Relaxed structures: C4H6Cl10Ge4

In C4H6Cl10Ge4, every C atom was replaced by Sn or Pb. Each began in the structure of C4H6Cl10Ge4, and the atoms and the lattice relaxed within its symmetry.

Sn4H6Cl10Ge4 (P-1), relaxed in rVV10:
{"group": "P-1", "cell": {"a": 6.651, "b": 9.298, "c": 9.603, "alpha": 90.03, "beta": 91.14, "gamma": 104.1}, "sites": [["Cl", "2i", 0.0538, 0.8859, 0.1388], ["Cl", "2i", 0.2208, 0.1164, 0.4296], ["Cl", "2i", 0.2209, 0.7377, 0.4771], ["Cl", "2i", 0.4018, 0.2754, 0.0558], ["Cl", "2i", 0.4148, 0.025, 0.7854], ["Ge", "2i", 0.1178, 0.3228, 0.447], ["Ge", "2i", 0.2808, 0.2105, 0.8367], ["H", "2i", 0.1096, 0.7453, 0.9022], ["H", "2i", 0.1824, 0.5462, 0.1089], ["H", "2i", 0.4461, 0.4579, 0.3401], ["Sn", "2i", 0.0071, 0.4084, 0.1951], ["Sn", "2i", 0.2923, 0.4585, 0.6831]]}

Sn4H6Cl10Ge4 (P-1), relaxed in r2SCAN+D3(BJ):
{"group": "P-1", "cell": {"a": 6.599, "b": 9.58, "c": 9.635, "alpha": 89.48, "beta": 88.83, "gamma": 75.44}, "sites": [["Cl", "2i", 0.0706, 0.1207, 0.8743], ["Cl", "2i", 0.2041, 0.8741, 0.5896], ["Cl", "2i", 0.2278, 0.2482, 0.5224], ["Cl", "2i", 0.3825, 0.9694, 0.2187], ["Cl", "2i", 0.3976, 0.7263, 0.956], ["Ge", "2i", 0.0992, 0.6819, 0.5537], ["Ge", "2i", 0.2585, 0.7927, 0.1605], ["H", "2i", 0.114, 0.2832, 0.1086], ["H", "2i", 0.1978, 0.4509, 0.871], ["H", "2i", 0.4621, 0.5253, 0.6607], ["Sn", "2i", 0.0026, 0.5737, 0.7906], ["Sn", "2i", 0.2807, 0.565, 0.3217]]}
